Relaxed structures: SrCa2F6

Biaxial strain was applied to SrCa2F6 in the (0001) plane. Positive strain is tensile. Indices refer to the conventional cell of the ordered crystal (P-3m1). On the cubic axes of the simpler crystal in which Ca and Sr aren't told apart, (0001) is of the type {111}. The atoms and the rest of the lattice relaxed, so that the only stress is the imposed one.

SrCa2F6 (P-3m1), -1.2% biaxial strain in the (0001) plane, relaxed in PBEsol:
{"group": "P-3m1", "cell": {"a": 3.874, "c": 9.677}, "sites": [["Ca", "2d", "1/3", "2/3", 0.6598], ["F", "2c", 0, 0, 0.2612], ["F", "2d", "1/3", "2/3", 0.4194], ["F", "2d", "1/3", "2/3", 0.9041], ["Sr", "1a", 0, 0, 0]]}

SrCa2F6 (P-3m1), -2.4% biaxial strain in the (0001) plane, relaxed in PBEsol:
{"group": "P-3m1", "cell": {"a": 3.827, "c": 9.797}, "sites": [["Ca", "2d", "1/3", "2/3", 0.6597], ["F", "2c", 0, 0, 0.2601], ["F", "2d", "1/3", "2/3", 0.4205], ["F", "2d", "1/3", "2/3", 0.9029], ["Sr", "1a", 0, 0, 0]]}

SrCa2F6 (P-3m1), -3.6% biaxial strain in the (0001) plane, relaxed in PBEsol:
{"group": "P-3m1", "cell": {"a": 3.78, "c": 9.926}, "sites": [["Ca", "2d", "1/3", "2/3", 0.6597], ["F", "2c", 0, 0, 0.2591], ["F", "2d", "1/3", "2/3", 0.4215], ["F", "2d", "1/3", "2/3", 0.9018], ["Sr", "1a", 0, 0, 0]]}

SrCa2F6 (P-3m1), -3.6% biaxial strain in the (0001) plane, other dimensions held, relaxed in PBEsol:
{"group": "P-3m1", "cell": {"a": 3.78, "c": 9.566}, "sites": [["Ca", "2d", "1/3", "2/3", 0.6599], ["F", "2c", 0, 0, 0.2601], ["F", "2d", "1/3", "2/3", 0.4197], ["F", "2d", "1/3", "2/3", 0.9024], ["Sr", "1a", 0, 0, 0]]}
